Relaxed structures: VTiNbO6

Biaxial strain was applied to VTiNbO6 in the (001) plane. Positive strain is tensile. Indices refer to the conventional cell of the ordered crystal (Cm). The atoms and the rest of the lattice relaxed, so that the only stress is the imposed one.

VTiNbO6 (Cm), -3% biaxial strain in the (001) plane, spin-polarized, relaxed in PBE (VASP):
{"group": "Cm", "cell": {"a": 14.087, "b": 2.931, "c": 4.987, "beta": 94.01}, "sites": [["Nb", "2a", 0.3426, 0, 0.9563], ["O", "2a", 0.068, 0.5, 0.3379], ["O", "2a", 0.0913, 0, 0.829], ["O", "2a", 0.2315, 0, 0.1964], ["O", "2a", 0.2656, 0.5, 0.7846], ["O", "2a", 0.407, 0.5, 0.17], ["O", "2a", 0.4302, 0, 0.667], ["Ti", "2a", 0.0101, 0, 0.5149], ["V", "2a", 0.1538, 0.5, 0.044]]}

VTiNbO6 (Cm), -1.5% biaxial strain in the (001) plane, spin-polarized, relaxed in PBE (VASP):
{"group": "Cm", "cell": {"a": 14.302, "b": 2.976, "c": 4.904, "beta": 92.76}, "sites": [["Nb", "2a", 0.1576, 0.5, 0.0338], ["O", "2a", 0.0667, 0.5, 0.3203], ["O", "2a", 0.097, 0, 0.8186], ["O", "2a", 0.2291, 0, 0.2136], ["O", "2a", 0.2722, 0.5, 0.806], ["O", "2a", 0.4058, 0.5, 0.183], ["O", "2a", 0.4359, 0, 0.6729], ["Ti", "2a", 0.4898, 0.5, 0.4865], ["V", "2a", 0.3458, 0, 0.9654]]}

VTiNbO6 (Cm), +1.5% biaxial strain in the (001) plane, spin-polarized, relaxed in PBE (VASP):
{"group": "Cm", "cell": {"a": 14.736, "b": 3.067, "c": 4.726, "beta": 91.16}, "sites": [["Nb", "2a", 0.158, 0.5, 0.0202], ["O", "2a", 0.0628, 0.5, 0.3018], ["O", "2a", 0.1026, 0, 0.7986], ["O", "2a", 0.2223, 0, 0.2106], ["O", "2a", 0.2772, 0.5, 0.8112], ["O", "2a", 0.402, 0.5, 0.2006], ["O", "2a", 0.441, 0, 0.6879], ["Ti", "2a", 0.4896, 0.5, 0.4904], ["V", "2a", 0.3445, 0, 0.9788]]}

VTiNbO6 (Cm), +3% biaxial strain in the (001) plane, spin-polarized, relaxed in PBE (VASP):
{"group": "Cm", "cell": {"a": 14.953, "b": 3.112, "c": 4.646, "beta": 90.9}, "sites": [["Nb", "2a", 0.158, 0.5, 0.018], ["O", "2a", 0.0623, 0.5, 0.2971], ["O", "2a", 0.1039, 0, 0.7936], ["O", "2a", 0.2205, 0, 0.2096], ["O", "2a", 0.2784, 0.5, 0.8139], ["O", "2a", 0.4015, 0.5, 0.2043], ["O", "2a", 0.4423, 0, 0.6906], ["Ti", "2a", 0.4894, 0.5, 0.4923], ["V", "2a", 0.3436, 0, 0.9807]]}

VTiNbO6 (Cm), +3% biaxial strain in the (001) plane, other dimensions held, spin-polarized, relaxed in PBE (VASP):
{"group": "Cm", "cell": {"a": 14.954, "b": 3.112, "c": 4.814, "beta": 91.79}, "sites": [["Nb", "2a", 0.1563, 0.5, 0.0269], ["O", "2a", 0.0643, 0.5, 0.3027], ["O", "2a", 0.1021, 0, 0.8055], ["O", "2a", 0.2218, 0, 0.2039], ["O", "2a", 0.2777, 0.5, 0.8237], ["O", "2a", 0.4045, 0.5, 0.1971], ["O", "2a", 0.4408, 0, 0.678], ["Ti", "2a", 0.4884, 0.5, 0.4887], ["V", "2a", 0.3441, 0, 0.9735]]}
